Relaxed structures: ScAgCuIn

In ScAgCuIn, every In atom was replaced by Mg, Ga, Cd or Sn. Each began in the structure of ScAgCuIn, and the atoms and the lattice relaxed within its symmetry.

ScAgCuIn (F-43m), relaxed in BEEF-vdW (VASP):
{"group": "F-43m", "cell": {"a": 6.675}, "sites": [["Ag", "4d", 0.25, 0.25, 0.75], ["Cu", "4c", 0.25, 0.25, 0.25], ["In", "4b", 0, 0, 0.5], ["Sc", "4a", 0, 0, 0]]}

ScAgCuIn (F-43m), relaxed in r2SCAN+rVV10 (our DFT code):
{"group": "F-43m", "cell": {"a": 6.535}, "sites": [["Ag", "4c", 0.25, 0.25, 0.25], ["Cu", "4d", 0.25, 0.25, 0.75], ["In", "4b", 0, 0, 0.5], ["Sc", "4a", 0, 0, 0]]}

ScAgCuMg (F-43m), relaxed in PBEsol (our DFT code):
{"group": "F-43m", "cell": {"a": 6.495}, "sites": [["Ag", "4c", 0.25, 0.25, 0.25], ["Cu", "4d", 0.25, 0.25, 0.75], ["Mg", "4b", 0, 0, 0.5], ["Sc", "4a", 0, 0, 0]]}

ScAgCuMg (F-43m), relaxed in BEEF-vdW (VASP):
{"group": "F-43m", "cell": {"a": 6.638}, "sites": [["Ag", "4d", 0.25, 0.25, 0.75], ["Cu", "4c", 0.25, 0.25, 0.25], ["Mg", "4b", 0, 0, 0.5], ["Sc", "4a", 0, 0, 0]]}

ScAgCuMg (F-43m), relaxed in r2SCAN+rVV10 (our DFT code):
{"group": "F-43m", "cell": {"a": 6.516}, "sites": [["Ag", "4d", 0.25, 0.25, 0.75], ["Cu", "4c", 0.25, 0.25, 0.25], ["Mg", "4b", 0, 0, 0.5], ["Sc", "4a", 0, 0, 0]]}

ScAgCuMg (F-43m), relaxed in HSE06 (our DFT code):
{"group": "F-43m", "cell": {"a": 6.596}, "sites": [["Ag", "4c", 0.25, 0.25, 0.25], ["Cu", "4d", 0.25, 0.25, 0.75], ["Mg", "4b", 0, 0, 0.5], ["Sc", "4a", 0, 0, 0]]}

ScAgCuGa (F-43m), relaxed in BEEF-vdW (VASP):
{"group": "F-43m", "cell": {"a": 6.46}, "sites": [["Ag", "4c", 0.25, 0.25, 0.25], ["Cu", "4d", 0.25, 0.25, 0.75], ["Ga", "4b", 0, 0, 0.5], ["Sc", "4a", 0, 0, 0]]}

ScAgCuGa (F-43m), relaxed in r2SCAN+rVV10 (our DFT code):
{"group": "F-43m", "cell": {"a": 6.33}, "sites": [["Ag", "4c", 0.25, 0.25, 0.25], ["Cu", "4d", 0.25, 0.25, 0.75], ["Ga", "4b", 0, 0, 0.5], ["Sc", "4a", 0, 0, 0]]}

ScAgCuCd (F-43m), unstable to distortion according to a learned potential, relaxed in PBEsol (our DFT code):
{"group": "F-43m", "cell": {"a": 6.486}, "sites": [["Ag", "4d", 0.25, 0.25, 0.75], ["Cd", "4b", 0, 0, 0.5], ["Cu", "4c", 0.25, 0.25, 0.25], ["Sc", "4a", 0, 0, 0]]}

ScAgCuCd (F-43m), unstable to distortion according to a learned potential, relaxed in BEEF-vdW (VASP):
{"group": "F-43m", "cell": {"a": 6.67}, "sites": [["Ag", "4d", 0.25, 0.25, 0.75], ["Cd", "4b", 0, 0, 0.5], ["Cu", "4c", 0.25, 0.25, 0.25], ["Sc", "4a", 0, 0, 0]]}

ScAgCuCd (F-43m), unstable to distortion according to a learned potential, relaxed in r2SCAN+rVV10 (our DFT code):
{"group": "F-43m", "cell": {"a": 6.51}, "sites": [["Ag", "4d", 0.25, 0.25, 0.75], ["Cd", "4b", 0, 0, 0.5], ["Cu", "4c", 0.25, 0.25, 0.25], ["Sc", "4a", 0, 0, 0]]}

ScAgCuCd (F-43m), unstable to distortion according to a learned potential, relaxed in HSE06 (our DFT code):
{"group": "F-43m", "cell": {"a": 6.595}, "sites": [["Ag", "4c", 0.25, 0.25, 0.25], ["Cd", "4b", 0, 0, 0.5], ["Cu", "4d", 0.25, 0.25, 0.75], ["Sc", "4a", 0, 0, 0]]}

ScAgCuSn (F-43m), relaxed in PBEsol (our DFT code):
{"group": "F-43m", "cell": {"a": 6.535}, "sites": [["Ag", "4c", 0.25, 0.25, 0.25], ["Cu", "4d", 0.25, 0.25, 0.75], ["Sc", "4a", 0, 0, 0], ["Sn", "4b", 0, 0, 0.5]]}

ScAgCuSn (F-43m), relaxed in BEEF-vdW (VASP):
{"group": "F-43m", "cell": {"a": 6.69}, "sites": [["Ag", "4c", 0.25, 0.25, 0.25], ["Cu", "4d", 0.25, 0.25, 0.75], ["Sc", "4a", 0, 0, 0], ["Sn", "4b", 0, 0, 0.5]]}

ScAgCuSn (F-43m), relaxed in r2SCAN+rVV10 (our DFT code):
{"group": "F-43m", "cell": {"a": 6.556}, "sites": [["Ag", "4d", 0.25, 0.25, 0.75], ["Cu", "4c", 0.25, 0.25, 0.25], ["Sc", "4a", 0, 0, 0], ["Sn", "4b", 0, 0, 0.5]]}

ScAgCuSn (F-43m), relaxed in HSE06 (our DFT code):
{"group": "F-43m", "cell": {"a": 6.611}, "sites": [["Ag", "4c", 0.25, 0.25, 0.25], ["Cu", "4d", 0.25, 0.25, 0.75], ["Sc", "4a", 0, 0, 0], ["Sn", "4b", 0, 0, 0.5]]}

ScAgCuCd (F-43m), held on the lattice of ScAgCuIn, relaxed in r2SCAN (our DFT code):
{"group": "F-43m", "cell": {"a": 6.566}, "sites": [["Ag", "4c", 0.25, 0.25, 0.25], ["Cd", "4b", 0, 0, 0.5], ["Cu", "4d", 0.25, 0.25, 0.75], ["Sc", "4a", 0, 0, 0]]}

ScAgCuCd (F-43m), held on the lattice of ScAgCuIn, relaxed in PBEsol (our DFT code):
{"group": "F-43m", "cell": {"a": 6.513}, "sites": [["Ag", "4c", 0.25, 0.25, 0.25], ["Cd", "4b", 0, 0, 0.5], ["Cu", "4d", 0.25, 0.25, 0.75], ["Sc", "4a", 0, 0, 0]]}

ScAgCuCd (F-43m), held on the lattice of ScAgCuIn, relaxed in BEEF-vdW (VASP):
{"group": "F-43m", "cell": {"a": 6.675}, "sites": [["Ag", "4d", 0.25, 0.25, 0.75], ["Cd", "4b", 0, 0, 0.5], ["Cu", "4c", 0.25, 0.25, 0.25], ["Sc", "4a", 0, 0, 0]]}

ScAgCuCd (F-43m), held on the lattice of ScAgCuIn, relaxed in r2SCAN+rVV10 (our DFT code):
{"group": "F-43m", "cell": {"a": 6.535}, "sites": [["Ag", "4d", 0.25, 0.25, 0.75], ["Cd", "4b", 0, 0, 0.5], ["Cu", "4c", 0.25, 0.25, 0.25], ["Sc", "4a", 0, 0, 0]]}

ScAgCuCd (F-43m), held on the lattice of ScAgCuIn, relaxed in HSE06 (our DFT code):
{"group": "F-43m", "cell": {"a": 6.6}, "sites": [["Ag", "4c", 0.25, 0.25, 0.25], ["Cd", "4b", 0, 0, 0.5], ["Cu", "4d", 0.25, 0.25, 0.75], ["Sc", "4a", 0, 0, 0]]}
